Computed properties of AgAl2S4 (P-42m)

AgAl2S4 was built from AgAl2Te4 (P-42m) by replacing Te by S.

Method
Our DFT code relaxed the cell in r2SCAN, with our DFT code's soft PAW datasets, plane waves to 500 eV, Gaussian smearing of 0.1 eV. A copy was also relaxed with the hybrid HSE06 (our DFT code) and PBEsol (our DFT code).

Computing times, on virtual CPUs of a shared Intel Xeon server
Method | k-points | One run
r2SCAN (our DFT code) | 6×6×6 | 75 s on 1 CPU
PBEsol (our DFT code) | 6×6×6 | 49 s on 1 CPU
rMS-RPBEl (VASP) | 6×6×6 | not given
r2SCAN+D4 (our DFT code) | 6×6×6 | 2.1 min on 1 CPU
HSE06 (our DFT code) | 5×5×5 | 80 s on 2 CPUs
One run is the wall time to compute the 7-atom cell from scratch, at fixed geometry with those k-points, plus any analysis of its bands, orbitals and charges, which differs between methods.

The formation energy's elemental references include the S8 molecule. HSE06 tends to make a metal's bands too wide and its moments too large, so a GGA is often nearer to measurement. The density of states is a broadened average over interpolated bands, and can be 20% or more from the value at the Fermi level itself.

Structure
The crystal is tetragonal (P-42m). Its primitive cell in JSON:
{"lattice_angstrom": [[5.0582, 0.0, 0.0], [0.0, 5.0582, 0.0], [0.0, 0.0, 6.0295]], "species": ["Al", "Al", "Ag", "S", "S", "S", "S"], "fractional": [[0.5, 0.0, 0.5], [0.0, 0.5, 0.5], [0.0, 0.0, 0.0], [0.2659, 0.2659, 0.2708], [0.2659, 0.7341, 0.7292], [0.7341, 0.7341, 0.2708], [0.7341, 0.2659, 0.7292]]}

Stability
At 0 K, PBEsol finds no imaginary vibration at the zone centre.

Properties
Formation energy (eV/atom): r2SCAN gives −0.876, HSE06 gives −0.783, PBEsol gives −0.726
Volume per atom (Å³): r2SCAN gives 22.04, HSE06 gives 22.19, PBEsol gives 21.26
Bulk modulus (GPa): r2SCAN gives 46, HSE06 gives 42, PBEsol gives 44
Density of states at E_F (states/eV per atom): r2SCAN gives 0.61, HSE06 gives 0.51, PBEsol gives 0.56

It has no band gap in r2SCAN, and the states at the Fermi level are mainly S p. It has none in HSE06 either.